Na2CoGaO4 (C2/m)

The starting structure is that of LiGaO2 (R-3m), with half of the Ga replaced by Co and Li replaced by Na in one ordered arrangement.

Structure relaxed by PBEsol in our DFT code. Also run on that structure: the hybrid HSE03 (our DFT code) and LDA+U (Quantum ESPRESSO; U = 3.5 eV on Co 3d with ortho-atomic projectors).

Computing times, on virtual CPUs of a shared Intel Xeon (Granite Rapids) server
Method | k-points | One run
PBEsol (our DFT code) | 10×10×6 | 82 s on 1 CPU
LDA+U (Quantum ESPRESSO) | 10×10×6 | not given
r2SCAN (our DFT code) | 10×10×6 | 1.7 min on 1 CPU
HSE03 (our DFT code) | 5×5×3 | 3.4 min on 1 CPU
One run is the wall time to compute the 8-atom cell from scratch, at fixed geometry with those k-points, plus any analysis of its bands, orbitals and charges, which differs between methods.

The HSE03 k-mesh misses a band edge, which was reached by a step of 0.15 eV along the PBEsol bands. The properties listed below are for a state with no moment on Co.

The crystal is monoclinic (C2/m). Its primitive cell in extended XYZ format, in Å:
8
Lattice="-1.4697 -0.8303 5.2378 1.4697 -0.8303 5.2378 0 5.0803 0" pbc="T T T"
O 0 -0.775 9.437
O 0 4.195 1.039
O 0 2.51 4.25
O 0 0.91 6.226
Na 0 2.541 7.856
Na 0 0.878 2.62
Co 0 2.54 0
Ga 0 -0.83 5.238

Na has 6 O at 2.31 to 2.37 Å; Ga has 6 O at 2.00 to 2.01 Å; Co has 6 O at 1.94 to 1.95 Å.

Band gap (eV): PBEsol gives 1.07, HSE03 gives 3.97, LDA+U gives 2.40
Formation energy (eV/atom): PBEsol gives −1.614
Volume per atom (Å³): PBEsol gives 9.78
Bulk modulus (GPa): PBEsol gives 137
Shear modulus (GPa): PBEsol gives 87
Debye temperature from elasticity (K): PBEsol gives 638

In PBEsol the gap is nearly direct; the valence edge is mainly Co d; the conduction edge is mainly Co d. In Quantum ESPRESSO, PBEsol gives a band gap of 1.18 eV.

At 0 K, PBEsol finds no imaginary vibration at the zone centre.